Relaxed structures: SnSi4Ge5

A uniaxial stress strained SnSi4Ge5 along [001]. Positive strain is tensile. Indices refer to the conventional cell of the ordered crystal (Cm). On the cubic axes of the simpler crystal in which Si and Sn aren't told apart, [001] is of the type <111>. The atoms and the rest of the lattice relaxed, so that the only stress is the imposed one.

SnSi4Ge5 (Cm), relaxed in PBE (VASP):
{"group": "Cm", "cell": {"a": 13.38, "b": 4.037, "c": 9.894, "beta": 119.38}, "sites": [["Ge", "2a", 0.0861, 0.5, 0.6258], ["Ge", "2a", 0.2042, 0, 0.0711], ["Ge", "2a", 0.2972, 0.5, 0.4539], ["Ge", "2a", 0.4153, 0, 0.8534], ["Ge", "2a", 0.497, 0.5, 0.245], ["Si", "2a", 0.0043, 0, 0.0036], ["Si", "2a", 0.0956, 0.5, 0.3888], ["Si", "2a", 0.3031, 0.5, 0.2114], ["Si", "2a", 0.3965, 0, 0.5966], ["Sn", "2a", 0.2007, 0, 0.8003]]}

SnSi4Ge5 (Cm), relaxed in LDA (CP2K):
{"group": "Cm", "cell": {"a": 13.08, "b": 3.948, "c": 9.669, "beta": 119.43}, "sites": [["Ge", "2a", 0.0874, 0.5, 0.6279], ["Ge", "2a", 0.2038, 0, 0.0694], ["Ge", "2a", 0.2975, 0.5, 0.4537], ["Ge", "2a", 0.414, 0, 0.8532], ["Ge", "2a", 0.4972, 0.5, 0.2454], ["Si", "2a", 0.0038, 0, 0.0033], ["Si", "2a", 0.0961, 0.5, 0.3896], ["Si", "2a", 0.3028, 0.5, 0.2105], ["Si", "2a", 0.3968, 0, 0.5968], ["Sn", "2a", 0.2006, 0, 0.8001]]}

SnSi4Ge5 (Cm), +1.5% uniaxial strain along [001], relaxed in PBE (VASP):
{"group": "Cm", "cell": {"a": 13.406, "b": 4.028, "c": 10.045, "beta": 119.81}, "sites": [["Ge", "2a", 0.0863, 0.5, 0.6251], ["Ge", "2a", 0.2041, 0, 0.0705], ["Ge", "2a", 0.2974, 0.5, 0.4533], ["Ge", "2a", 0.415, 0, 0.8525], ["Ge", "2a", 0.497, 0.5, 0.2444], ["Si", "2a", 0.004, 0, 0.004], ["Si", "2a", 0.0957, 0.5, 0.3896], ["Si", "2a", 0.3031, 0.5, 0.2121], ["Si", "2a", 0.3969, 0, 0.5973], ["Sn", "2a", 0.2006, 0, 0.8012]]}

SnSi4Ge5 (Cm), +1.5% uniaxial strain along [001], relaxed in LDA (CP2K):
{"group": "Cm", "cell": {"a": 13.104, "b": 3.938, "c": 9.813, "beta": 119.85}, "sites": [["Ge", "2a", 0.0876, 0.5, 0.6273], ["Ge", "2a", 0.2037, 0, 0.0688], ["Ge", "2a", 0.2976, 0.5, 0.453], ["Ge", "2a", 0.4138, 0, 0.8523], ["Ge", "2a", 0.4972, 0.5, 0.2448], ["Si", "2a", 0.0036, 0, 0.0038], ["Si", "2a", 0.0961, 0.5, 0.3904], ["Si", "2a", 0.3028, 0.5, 0.2112], ["Si", "2a", 0.3971, 0, 0.5975], ["Sn", "2a", 0.2005, 0, 0.801]]}

SnSi4Ge5 (Cm), +3% uniaxial strain along [001], relaxed in PBE (VASP):
{"group": "Cm", "cell": {"a": 13.437, "b": 4.02, "c": 10.193, "beta": 120.22}, "sites": [["Ge", "2a", 0.0865, 0.5, 0.6246], ["Ge", "2a", 0.204, 0, 0.07], ["Ge", "2a", 0.2975, 0.5, 0.4527], ["Ge", "2a", 0.4148, 0, 0.8518], ["Ge", "2a", 0.497, 0.5, 0.244], ["Si", "2a", 0.0038, 0, 0.0044], ["Si", "2a", 0.0957, 0.5, 0.3902], ["Si", "2a", 0.3031, 0.5, 0.2126], ["Si", "2a", 0.3972, 0, 0.5978], ["Sn", "2a", 0.2004, 0, 0.8019]]}

SnSi4Ge5 (Cm), +3% uniaxial strain along [001], relaxed in LDA (CP2K):
{"group": "Cm", "cell": {"a": 13.131, "b": 3.93, "c": 9.958, "beta": 120.26}, "sites": [["Ge", "2a", 0.0877, 0.5, 0.6267], ["Ge", "2a", 0.2036, 0, 0.0683], ["Ge", "2a", 0.2977, 0.5, 0.4524], ["Ge", "2a", 0.4136, 0, 0.8515], ["Ge", "2a", 0.4972, 0.5, 0.2444], ["Si", "2a", 0.0033, 0, 0.0041], ["Si", "2a", 0.0961, 0.5, 0.3911], ["Si", "2a", 0.3029, 0.5, 0.2118], ["Si", "2a", 0.3974, 0, 0.5981], ["Sn", "2a", 0.2004, 0, 0.8017]]}

SnSi4Ge5 (Cm), +4.5% uniaxial strain along [001], relaxed in PBE (VASP):
{"group": "Cm", "cell": {"a": 13.467, "b": 4.013, "c": 10.342, "beta": 120.62}, "sites": [["Ge", "2a", 0.0867, 0.5, 0.6241], ["Ge", "2a", 0.2039, 0, 0.0696], ["Ge", "2a", 0.2976, 0.5, 0.4522], ["Ge", "2a", 0.4146, 0, 0.8511], ["Ge", "2a", 0.497, 0.5, 0.2437], ["Si", "2a", 0.0036, 0, 0.0046], ["Si", "2a", 0.0957, 0.5, 0.3908], ["Si", "2a", 0.3031, 0.5, 0.2131], ["Si", "2a", 0.3974, 0, 0.5981], ["Sn", "2a", 0.2003, 0, 0.8026]]}

SnSi4Ge5 (Cm), +4.5% uniaxial strain along [001], relaxed in LDA (CP2K):
{"group": "Cm", "cell": {"a": 13.162, "b": 3.923, "c": 10.104, "beta": 120.67}, "sites": [["Ge", "2a", 0.0879, 0.5, 0.6263], ["Ge", "2a", 0.2035, 0, 0.0678], ["Ge", "2a", 0.2978, 0.5, 0.4519], ["Ge", "2a", 0.4135, 0, 0.8509], ["Ge", "2a", 0.4972, 0.5, 0.244], ["Si", "2a", 0.0031, 0, 0.0044], ["Si", "2a", 0.0961, 0.5, 0.3917], ["Si", "2a", 0.3029, 0.5, 0.2122], ["Si", "2a", 0.3976, 0, 0.5985], ["Sn", "2a", 0.2003, 0, 0.8023]]}

SnSi4Ge5 (Cm), +4.5% uniaxial strain along [001], other dimensions held, relaxed in PBE (VASP):
{"group": "Cm", "cell": {"a": 13.53, "b": 4.038, "c": 10.342, "beta": 120.54}, "sites": [["Ge", "2a", 0.0867, 0.5, 0.6245], ["Ge", "2a", 0.2039, 0, 0.0696], ["Ge", "2a", 0.2976, 0.5, 0.4523], ["Ge", "2a", 0.4146, 0, 0.8514], ["Ge", "2a", 0.497, 0.5, 0.2441], ["Si", "2a", 0.0037, 0, 0.0046], ["Si", "2a", 0.0958, 0.5, 0.3908], ["Si", "2a", 0.303, 0.5, 0.2127], ["Si", "2a", 0.3974, 0, 0.5979], ["Sn", "2a", 0.2003, 0, 0.8021]]}

SnSi4Ge5 (Cm), +4.5% uniaxial strain along [001], other dimensions held, relaxed in LDA (CP2K):
{"group": "Cm", "cell": {"a": 13.225, "b": 3.947, "c": 10.104, "beta": 120.52}, "sites": [["Ge", "2a", 0.0879, 0.5, 0.6266], ["Ge", "2a", 0.2035, 0, 0.0679], ["Ge", "2a", 0.2978, 0.5, 0.4521], ["Ge", "2a", 0.4135, 0, 0.8512], ["Ge", "2a", 0.4972, 0.5, 0.2444], ["Si", "2a", 0.0033, 0, 0.0043], ["Si", "2a", 0.0962, 0.5, 0.3916], ["Si", "2a", 0.3028, 0.5, 0.2118], ["Si", "2a", 0.3976, 0, 0.5982], ["Sn", "2a", 0.2002, 0, 0.8018]]}
